Relaxed structures: TlInClBr

A uniaxial stress strained TlInClBr along [001]. Positive strain is tensile. Indices refer to the conventional cell of the ordered crystal (P4mm). The atoms and the rest of the lattice relaxed, so that the only stress is the imposed one.

TlInClBr (P4mm), -1% uniaxial strain along [001], relaxed in PBE:
{"group": "P4mm", "cell": {"a": 3.974, "c": 7.938}, "sites": [["Br", "1b", 0.5, 0.5, 0.7316], ["Cl", "1b", 0.5, 0.5, 0.2329], ["In", "1a", 0, 0, 0.5076], ["Tl", "1a", 0, 0, 0.0279]]}

TlInClBr (P4mm), +1% uniaxial strain along [001], relaxed in PBE:
{"group": "P4mm", "cell": {"a": 3.968, "c": 8.098}, "sites": [["Br", "1b", 0.5, 0.5, 0.7273], ["Cl", "1b", 0.5, 0.5, 0.2279], ["In", "1a", 0, 0, 0.5122], ["Tl", "1a", 0, 0, 0.0326]]}

TlInClBr (P4mm), +2% uniaxial strain along [001], relaxed in PBE:
{"group": "P4mm", "cell": {"a": 3.965, "c": 8.178}, "sites": [["Br", "1b", 0.5, 0.5, 0.7255], ["Cl", "1b", 0.5, 0.5, 0.2259], ["In", "1a", 0, 0, 0.5142], ["Tl", "1a", 0, 0, 0.0345]]}

TlInClBr (P4mm), +2% uniaxial strain along [001], other dimensions held, relaxed in PBE:
{"group": "P4mm", "cell": {"a": 3.97, "c": 8.178}, "sites": [["Br", "1b", 0.5, 0.5, 0.7248], ["Cl", "1b", 0.5, 0.5, 0.2253], ["In", "1a", 0, 0, 0.5147], ["Tl", "1a", 0, 0, 0.0352]]}
